CuAsSe4 (C2/m)

This crystal was derived from CuAsO4 (C2/m) by replacing O by Se.

VASP relaxed the cell in r2SCAN+D3(BJ), with PBE PAW potentials (Cu, As, Se), a 520 eV cutoff, Gaussian smearing of 0.1 eV. A copy was also relaxed with rev-vdW-DF2 (VASP).

Computing times, on virtual CPUs of a shared Intel Xeon server
Method | k-points | One run
r2SCAN+D3(BJ) (VASP) | 11×11×11 | not given
r2SCAN+D3(BJ) (GPAW) | 11×11×11 | 17 min on 8 CPUs
rev-vdW-DF2 (VASP) | 11×11×11 | not given
r2SCAN+D4 (VASP) | 11×11×11 | not given
MGGAC (VASP) | 11×11×11 | not given
HSE06+D3(BJ) (VASP) | 6×6×6 | not given
sX-LDA (VASP) | 6×6×6 | not given
PBEsol+DMFT (w2dynamics) | 10×10×10 | not given
One run is the wall time to compute the 6-atom cell from scratch, at fixed geometry with those k-points, plus any analysis of its bands, orbitals and charges, which differs between methods. DMFT's k-points and times are for primitive cells, which can have fewer atoms, and one run covers its bands and all the iterations of its loop.

An atom moved by 0.8 Å as the cell relaxed, so its bonds may not be those that it was built with. The cell's proportions changed by 29% as it relaxed. A machine-learned potential finds that this structure, once disturbed, distorts and gains at least 19 meV per atom. The density of states is a broadened average over interpolated bands, and can be 20% or more from the value at the Fermi level itself.

The crystal is monoclinic, C2/m (No. 12), with a = 11.595 Å, b = 3.750 Å, c = 6.439 Å, β = 123.0°. Its sites are Se 4i (0.1474, 0, 0.824), 4i (0.6417, 0, 0.295); Cu 2a (0, 0, 0); As 2d (0, 1/2, 1/2).

Property | Method and value
Formation energy (eV/atom) | r2SCAN+D3(BJ) gives 0.015, rev-vdW-DF2 gives −0.017
Volume per atom (Å³) | r2SCAN+D3(BJ) gives 19.58, rev-vdW-DF2 gives 20.13
Density of states at E_F (states/eV per atom) | r2SCAN+D3(BJ) gives 0.51, rev-vdW-DF2 gives 0.54

It has no band gap in r2SCAN+D3(BJ), and the states at the Fermi level are mainly Se p. Dynamical mean-field theory (PBEsol+DMFT in w2dynamics; U = 9.4 eV and J = 0.98 eV on Cu d; a static U of 2 eV on As p and 3 eV on Se p) describes the paramagnet at 600 K. Such results depend on U and J, and some true Mott insulators stay metals. The paramagnet is a Fermi liquid. It has a mass enhancement of 1.0 and no large unscreened d moment.